Relaxed structures: MnAu3Cu4

In MnAu3Cu4, one Mn atom in 4 was replaced by Fe or Zn. All runs used one cell of 32 atoms, in which the atoms and the lattice relaxed.

MnAu3Cu4 (Pmma), spin-polarized, relaxed in r2SCAN:
{"group": "Pmma", "cell": {"a": 8.87, "b": 5.598, "c": 4.595}, "sites": [["Au", "2b", 0, 0.5, 0], ["Au", "2e", 0.25, 0, 0.6371], ["Au", "2f", 0.25, 0.5, 0.6183], ["Cu", "4h", 0, 0.2457, 0.5], ["Cu", "4k", 0.25, 0.2448, 0.1379], ["Mn", "2a", 0, 0, 0]]}

MnAu3Cu4 (Pmma), spin-polarized, relaxed in PBEsol:
{"group": "Pmma", "cell": {"a": 8.808, "b": 5.518, "c": 4.559}, "sites": [["Au", "2b", 0, 0.5, 0], ["Au", "2e", 0.25, 0, 0.6415], ["Au", "2f", 0.25, 0.5, 0.6205], ["Cu", "4h", 0, 0.2438, 0.5], ["Cu", "4k", 0.25, 0.243, 0.1388], ["Mn", "2a", 0, 0, 0]]}

Fe substituting for Mn in MnAu3Cu4 (Pmma), 1 in 4, spin-polarized, relaxed in r2SCAN:
{"group": "C2/m", "cell": {"a": 9.179, "b": 11.164, "c": 8.864, "beta": 90.28}, "sites": [["Au", "4g", 0, 0.2488, 0], ["Au", "4h", 0, 0.2493, 0.5], ["Au", "4i", 0.1799, 0.5, 0.7521], ["Au", "4i", 0.1805, 0, 0.7492], ["Au", "8j", 0.1911, 0.2506, 0.7493], ["Cu", "8j", 0.0687, 0.1203, 0.2531], ["Cu", "8j", 0.0694, 0.377, 0.2505], ["Cu", "8j", 0.2479, 0.1205, 0.4992], ["Cu", "8j", 0.2497, 0.3768, 0.001], ["Fe", "2c", 0, 0, 0.5], ["Mn", "2a", 0, 0, 0], ["Mn", "2b", 0, 0.5, 0], ["Mn", "2d", 0, 0.5, 0.5]]}

Fe substituting for Mn in MnAu3Cu4 (Pmma), 1 in 4, spin-polarized, relaxed in PBEsol:
{"group": "C2/m", "cell": {"a": 9.105, "b": 11.014, "c": 8.802, "beta": 90.26}, "sites": [["Au", "4g", 0, 0.2491, 0], ["Au", "4h", 0, 0.2495, 0.5], ["Au", "4i", 0.1784, 0.5, 0.7515], ["Au", "4i", 0.1787, 0, 0.7493], ["Au", "8j", 0.19, 0.2505, 0.7495], ["Cu", "8j", 0.0691, 0.12, 0.2525], ["Cu", "8j", 0.0695, 0.3781, 0.2504], ["Cu", "8j", 0.2482, 0.1201, 0.4995], ["Cu", "8j", 0.2497, 0.3779, 0.0008], ["Fe", "2c", 0, 0, 0.5], ["Mn", "2a", 0, 0, 0], ["Mn", "2b", 0, 0.5, 0], ["Mn", "2d", 0, 0.5, 0.5]]}

Zn substituting for Mn in MnAu3Cu4 (Pmma), 1 in 4, spin-polarized, relaxed in r2SCAN:
{"group": "C2/m", "cell": {"a": 9.182, "b": 11.193, "c": 8.855, "beta": 90.07}, "sites": [["Au", "4g", 0, 0.2493, 0], ["Au", "4h", 0, 0.2515, 0.5], ["Au", "4i", 0.1818, 0.5, 0.7514], ["Au", "4i", 0.1829, 0, 0.7507], ["Au", "8j", 0.1916, 0.2502, 0.7494], ["Cu", "8j", 0.0678, 0.1211, 0.2525], ["Cu", "8j", 0.0684, 0.3774, 0.2498], ["Cu", "8j", 0.2474, 0.1211, 0.4997], ["Cu", "8j", 0.2497, 0.1233, 0.9999], ["Mn", "2a", 0, 0, 0], ["Mn", "2b", 0, 0.5, 0], ["Mn", "2d", 0, 0.5, 0.5], ["Zn", "2c", 0, 0, 0.5]]}

Zn substituting for Mn in MnAu3Cu4 (Pmma), 1 in 4, spin-polarized, relaxed in PBEsol:
{"group": "C2/m", "cell": {"a": 9.111, "b": 11.052, "c": 8.797, "beta": 90.02}, "sites": [["Au", "4g", 0, 0.2499, 0], ["Au", "4h", 0, 0.251, 0.5], ["Au", "4i", 0.1799, 0.5, 0.7506], ["Au", "4i", 0.1804, 0, 0.7508], ["Au", "8j", 0.1899, 0.2498, 0.7497], ["Cu", "8j", 0.0689, 0.3785, 0.25], ["Cu", "8j", 0.0691, 0.1215, 0.2506], ["Cu", "8j", 0.2492, 0.1211, 0.5001], ["Cu", "8j", 0.2496, 0.122, 0.0002], ["Mn", "2a", 0, 0, 0], ["Mn", "2b", 0, 0.5, 0], ["Mn", "2d", 0, 0.5, 0.5], ["Zn", "2c", 0, 0, 0.5]]}
